Relaxed structures: In2GaP2Sb

Films of In2GaP2Sb with (11-20) faces were cut to different thicknesses. Each has the bulk's composition, and bare surfaces. Indices refer to the conventional cell of the ordered crystal (P3m1). The in-plane lattice was held at the bulk's, and all atoms relaxed.

In2GaP2Sb (P3m1), relaxed in PBE (Quantum ESPRESSO):
{"group": "P3m1", "cell": {"a": 4.259, "c": 10.563}, "sites": [["Ga", "1a", 0, 0, 0.0193], ["In", "1b", "1/3", "2/3", 0.3273], ["In", "1c", "2/3", "1/3", 0.6488], ["P", "1b", "1/3", "2/3", 0.082], ["P", "1c", "2/3", "1/3", 0.4069], ["Sb", "1a", 0, 0, 0.7656]]}

The (11-20) surface of In2GaP2Sb (P3m1), 4.3 Å film, relaxed in PBE (Quantum ESPRESSO):
12
Lattice="10.5591 0 0 0 7.3737 0 0 0 15.1311" pbc="T T F"
Sb 2.402 3.782 5.92
P 6.047 6.417 6.307
P 9.619 1.419 6.611
Ga 0.077 3.479 7.219
In 3.685 5.976 7.203
In 7.208 1.048 7.368
In 7.208 4.735 7.763
In 3.685 2.289 7.928
Ga 0.077 7.165 7.912
P 9.619 5.106 8.52
P 6.047 2.73 8.824
Sb 2.402 0.095 9.211

The (11-20) surface of In2GaP2Sb (P3m1), 6.4 Å film, relaxed in PBE (Quantum ESPRESSO):
18
Lattice="10.5591 0 0 0 7.3737 0 0 0 17.2623" pbc="T T F"
Sb 2.461 3.549 5.974
P 6.304 6.129 6.308
P 9.707 1.323 6.537
In 3.782 5.949 6.684
In 7.192 1.058 6.926
Ga 10.553 3.508 7.031
Sb 2.432 0.124 8.631
Ga 10.283 0.206 8.631
P 6.035 2.653 8.631
In 3.407 2.779 8.631
In 6.992 5.095 8.631
P 9.641 5.098 8.631
Ga 10.553 3.508 10.231
In 7.192 1.058 10.336
In 3.782 5.949 10.578
P 9.707 1.323 10.726
P 6.304 6.129 10.954
Sb 2.461 3.549 11.288

The (11-20) surface of In2GaP2Sb (P3m1), 8.5 Å film, relaxed in PBE (Quantum ESPRESSO):
24
Lattice="10.5591 0 0 0 7.3737 0 0 0 19.3934" pbc="T T F"
Sb 2.394 3.599 5.823
P 6.289 6.148 6.291
P 9.755 1.3 6.661
In 3.776 5.884 6.75
In 7.259 0.995 7.092
Ga 0.045 3.488 7.172
In 3.537 2.628 8.283
In 7.003 5.024 8.508
Sb 2.485 0.059 8.704
Ga 10.355 0.102 8.656
P 6.105 2.592 8.693
P 9.63 5.049 8.715
P 9.63 1.363 10.679
Sb 2.485 3.746 10.689
Ga 10.355 3.789 10.738
P 6.105 6.279 10.7
In 7.003 1.337 10.886
In 3.537 6.315 11.11
Ga 0.045 7.175 12.221
In 7.259 4.682 12.302
In 3.776 2.198 12.644
P 9.755 4.987 12.732
P 6.289 2.461 13.103
Sb 2.394 7.285 13.57
